Relaxed structures: CaMgCu

One point defect at a time was put into CaMgCu: Ca vacancy; C interstitial. The perfect cell has 48 atoms. Its lattice was held, and the atoms relaxed.

CaMgCu (P4/nmm), relaxed in r2SCAN:
{"group": "P4/nmm", "origin": 2, "cell": {"a": 4.27, "c": 7.592}, "sites": [["Ca", "2c", 0.25, 0.25, 0.6479], ["Cu", "2c", 0.25, 0.25, 0.2256], ["Mg", "2a", 0.25, 0.75, 0]]}

CaMgCu (P4/nmm), relaxed in PBEsol:
{"group": "P4/nmm", "origin": 2, "cell": {"a": 4.227, "c": 7.544}, "sites": [["Ca", "2c", 0.25, 0.25, 0.6464], ["Cu", "2c", 0.25, 0.25, 0.2286], ["Mg", "2a", 0.25, 0.75, 0]]}

A neutral Ca vacancy in CaMgCu (P4/nmm), 48-atom cell, relaxed in r2SCAN:
{"group": "I4mm", "cell": {"a": 12.077, "c": 15.184}, "sites": [["Ca", "2a", 0, 0, 0.1988], ["Ca", "4b", 0, 0.5, 0.1978], ["Ca", "8c", 0.2454, 0.2454, 0.1993], ["Ca", "8d", 0, 0.2412, 0.5566], ["Ca", "8d", 0, 0.2475, 0.0485], ["Cu", "2a", 0, 0, 0.4786], ["Cu", "2a", 0, 0, 0.9825], ["Cu", "4b", 0, 0.5, 0.4891], ["Cu", "8c", 0.2497, 0.2497, 0.489], ["Cu", "8d", 0, 0.2493, 0.2619], ["Cu", "8d", 0, 0.2615, 0.7642], ["Mg", "8c", 0.1242, 0.1242, 0.8674], ["Mg", "8c", 0.1252, 0.1252, 0.3752], ["Mg", "16e", 0.1238, 0.3736, 0.3774]]}

A neutral Ca vacancy in CaMgCu (P4/nmm), 48-atom cell, relaxed in PBEsol:
{"group": "I4mm", "cell": {"a": 11.956, "c": 15.087}, "sites": [["Ca", "2a", 0, 0, 0.1979], ["Ca", "4b", 0, 0.5, 0.1971], ["Ca", "8c", 0.2456, 0.2456, 0.1986], ["Ca", "8d", 0, 0.2409, 0.5572], ["Ca", "8d", 0, 0.2476, 0.0495], ["Cu", "2a", 0, 0, 0.4804], ["Cu", "2a", 0, 0, 0.9843], ["Cu", "4b", 0, 0.5, 0.4909], ["Cu", "8c", 0.2499, 0.2499, 0.4902], ["Cu", "8d", 0, 0.2494, 0.2604], ["Cu", "8d", 0, 0.2612, 0.7625], ["Mg", "8c", 0.1242, 0.1242, 0.8675], ["Mg", "8c", 0.1253, 0.1253, 0.3749], ["Mg", "16e", 0.1239, 0.3738, 0.3775]]}

A neutral C interstitial in CaMgCu (P4/nmm), 48-atom cell, relaxed in r2SCAN:
{"group": "I4mm", "cell": {"a": 12.077, "c": 15.184}, "sites": [["C", "2a", 0, 0, 0.3755], ["Ca", "2a", 0, 0, 0.21], ["Ca", "2a", 0, 0, 0.7058], ["Ca", "4b", 0, 0.5, 0.2001], ["Ca", "8c", 0.2483, 0.2483, 0.7005], ["Ca", "8d", 0, 0.2451, 0.5546], ["Ca", "8d", 0, 0.2485, 0.0545], ["Cu", "2a", 0, 0, 0.5003], ["Cu", "2a", 0, 0, 0.9912], ["Cu", "4b", 0, 0.5, 0.4915], ["Cu", "8c", 0.2485, 0.2485, 0.4895], ["Cu", "8d", 0, 0.2511, 0.7663], ["Cu", "8d", 0, 0.2593, 0.2605], ["Mg", "8c", 0.1255, 0.1255, 0.8783], ["Mg", "8c", 0.1262, 0.1262, 0.3716], ["Mg", "16e", 0.1245, 0.3747, 0.3788]]}

A neutral C interstitial in CaMgCu (P4/nmm), 48-atom cell, relaxed in PBEsol:
{"group": "I4mm", "cell": {"a": 11.956, "c": 15.087}, "sites": [["C", "2a", 0, 0, 0.3743], ["Ca", "2a", 0, 0, 0.2098], ["Ca", "2a", 0, 0, 0.7048], ["Ca", "4b", 0, 0.5, 0.1996], ["Ca", "8c", 0.2482, 0.2482, 0.6997], ["Ca", "8d", 0, 0.2458, 0.555], ["Ca", "8d", 0, 0.2487, 0.0553], ["Cu", "2a", 0, 0, 0.5], ["Cu", "2a", 0, 0, 0.9932], ["Cu", "4b", 0, 0.5, 0.493], ["Cu", "8c", 0.2489, 0.2489, 0.4912], ["Cu", "8d", 0, 0.2505, 0.7646], ["Cu", "8d", 0, 0.2592, 0.2596], ["Mg", "8c", 0.1255, 0.1255, 0.8785], ["Mg", "8c", 0.1272, 0.1272, 0.3718], ["Mg", "16e", 0.1246, 0.3752, 0.3788]]}
